Relaxed structures: InAl2N3

In InAl2N3, one Al atom in 12 (site 1 of 4) was replaced by Ga, Ge or Hg. All runs used one cell of 36 atoms, in which the atoms and the lattice relaxed.

InAl2N3 (P3m1), relaxed in PBEsol (VASP):
{"group": "P3m1", "cell": {"a": 3.244, "c": 15.882}, "sites": [["Al", "1b", "1/3", "2/3", 0.1596], ["Al", "1b", "1/3", "2/3", 0.8514], ["Al", "1c", "2/3", "1/3", 0.0053], ["Al", "1c", "2/3", "1/3", 0.3139], ["In", "1b", "1/3", "2/3", 0.4862], ["In", "1c", "2/3", "1/3", 0.6775], ["N", "1b", "1/3", "2/3", 0.0407], ["N", "1b", "1/3", "2/3", 0.3482], ["N", "1b", "1/3", "2/3", 0.7333], ["N", "1c", "2/3", "1/3", 0.1948], ["N", "1c", "2/3", "1/3", 0.5427], ["N", "1c", "2/3", "1/3", 0.8864]]}

Ga substituting for Al (site 1 of 4) in InAl2N3 (P3m1), 1 in 12, relaxed in PBEsol (VASP):
{"group": "P31m", "cell": {"a": 5.626, "c": 15.914}, "sites": [["Al", "1a", 0, 0, 0.8402], ["Al", "2b", "1/3", "2/3", 0.1487], ["Al", "2b", "1/3", "2/3", 0.8398], ["Al", "3c", 0, 0.6662, 0.9939], ["Al", "3c", 0, 0.667, 0.6861], ["Ga", "1a", 0, 0, 0.1494], ["In", "1a", 0, 0, 0.5135], ["In", "2b", "1/3", "2/3", 0.5144], ["In", "3c", 0, 0.6642, 0.3233], ["N", "1a", 0, 0, 0.2704], ["N", "1a", 0, 0, 0.6514], ["N", "1a", 0, 0, 0.959], ["N", "2b", "1/3", "2/3", 0.2666], ["N", "2b", "1/3", "2/3", 0.652], ["N", "2b", "1/3", "2/3", 0.9585], ["N", "3c", 0, 0.6595, 0.1126], ["N", "3c", 0, 0.6658, 0.4579], ["N", "3c", 0, 0.667, 0.8049]]}

Ge substituting for Al (site 1 of 4) in InAl2N3 (P3m1), 1 in 12, relaxed in PBEsol (VASP):
{"group": "P31m", "cell": {"a": 5.61, "c": 15.969}, "sites": [["Al", "1a", 0, 0, 0.1618], ["Al", "2b", "1/3", "2/3", 0.161], ["Al", "2b", "1/3", "2/3", 0.8514], ["Al", "3c", 0, 0.3316, 0.0103], ["Al", "3c", 0, 0.3337, 0.3124], ["Ge", "1a", 0, 0, 0.8506], ["In", "1a", 0, 0, 0.484], ["In", "2b", "1/3", "2/3", 0.4843], ["In", "3c", 0, 0.3367, 0.6752], ["N", "1a", 0, 0, 0.0421], ["N", "1a", 0, 0, 0.3434], ["N", "1a", 0, 0, 0.7362], ["N", "2b", "1/3", "2/3", 0.0405], ["N", "2b", "1/3", "2/3", 0.3437], ["N", "2b", "1/3", "2/3", 0.7364], ["N", "3c", 0, 0.3276, 0.8895], ["N", "3c", 0, 0.3327, 0.5427], ["N", "3c", 0, 0.3338, 0.1922]]}

Hg substituting for Al (site 1 of 4) in InAl2N3 (P3m1), 1 in 12, spin-polarized, relaxed in PBEsol (VASP):
{"group": "P31m", "cell": {"a": 5.66, "c": 16.084}, "sites": [["Al", "1a", 0, 0, 0.1598], ["Al", "2b", "1/3", "2/3", 0.1629], ["Al", "2b", "1/3", "2/3", 0.8517], ["Al", "3c", 0, 0.3309, 0.314], ["Al", "3c", 0, 0.34, 0.0092], ["Hg", "1a", 0, 0, 0.8498], ["In", "1a", 0, 0, 0.4881], ["In", "2b", "1/3", "2/3", 0.4819], ["In", "3c", 0, 0.3446, 0.6725], ["N", "1a", 0, 0, 0.0414], ["N", "1a", 0, 0, 0.3506], ["N", "1a", 0, 0, 0.7118], ["N", "2b", "1/3", "2/3", 0.0464], ["N", "2b", "1/3", "2/3", 0.3468], ["N", "2b", "1/3", "2/3", 0.7327], ["N", "3c", 0, 0.3311, 0.1968], ["N", "3c", 0, 0.3393, 0.5391], ["N", "3c", 0, 0.3847, 0.893]]}
